ScPd4AlGa2 (P4/mmm)

ScPd4AlGa2 was built from ScPd4ZnGa2 (P4/mmm) by replacing Zn by Al.

How was it computed?
The geometry is from r2SCAN (our DFT code, 500 eV cutoff) under symmetry constraints. Values from the hybrid HSE06 (our DFT code), PBEsol (our DFT code) and the machine-learned potential MACE-MPA-0 follow a separate relaxation.

Computing times, on virtual CPUs of a shared AMD EPYC server
Method | k-points | One run
r2SCAN (our DFT code) | 8×8×6 | 51 s on 1 CPU
r2SCAN (GPAW) | 8×8×6 | not given
PBEsol (our DFT code) | 8×8×6 | 36 s on 1 CPU
r2SCAN+D3(BJ)-ATM (our DFT code) | 8×8×6 | 37 s on 1 CPU
OFR2 (VASP) | 8×8×6 | not given
HSE06 (our DFT code) | 7×7×5 | 48 s on 4 CPUs
MACE-MPA-0 | n/a | under 1 s on 1 CPU
PBEsol+DMFT (w2dynamics) | 10×10×6 | not given
One run is the wall time to compute the 8-atom cell from scratch, at fixed geometry with those k-points, plus any analysis of its bands, orbitals and charges, which differs between methods. DMFT's k-points and times are for primitive cells, which can have fewer atoms, and one run covers its bands and all the iterations of its loop.

HSE06 tends to make a metal's bands too wide and its moments too large, so a GGA is often nearer to measurement. The density of states is a broadened average over interpolated bands, and can be 20% or more from the value at the Fermi level itself.

What does the calculation predict?
Property | r2SCAN | HSE06 | PBEsol | MACE-MPA-0
Formation energy (eV/atom) | −0.807 | −0.966 | −0.815 | −0.798
Volume per atom (Å³) | 15.13 | 15.21 | 14.89 | 15.49
Bulk modulus (GPa) | n/a | 147 | 156 | 129
Density of states at E_F (states/eV per atom) | 0.41 | 0.33 | 0.43 | n/a
Shear modulus (GPa) | n/a | n/a | 41 | 33
Debye temperature from elasticity (K) | n/a | n/a | 294 | 264
Highest phonon at Γ (cm⁻¹) | n/a | 264 | 270 | 253

It has no band gap in r2SCAN. It has none in HSE06 either. Dynamical mean-field theory (PBEsol+DMFT in w2dynamics; U = 5.1 eV and J = 0.7 eV on Pd d) describes the paramagnet at 600 K. Such results depend on U and J. The paramagnet is a Fermi liquid. It has a mass enhancement of 1.0 and no large unscreened d moment.

What is known of its stability?
At 0 K, PBEsol finds an imaginary vibration in a supercell of 144 atoms, which may only come from too few k-points, though HSE06 finds no imaginary vibration at the zone centre.

Where are the atoms?
The crystal is tetragonal (P4/mmm). Its primitive cell in fractional coordinates:
a, b, c = 4.396, 4.396, 6.263 Å; α, β, γ = 90°, 90°, 90°
Sc 0 0 0
Al 0.5 0.5 0.5
Ga 0 0 0.5
Ga 0.5 0.5 0
Pd 0 0.5 0.2655
Pd 0 0.5 0.7345
Pd 0.5 0 0.2655
Pd 0.5 0 0.7345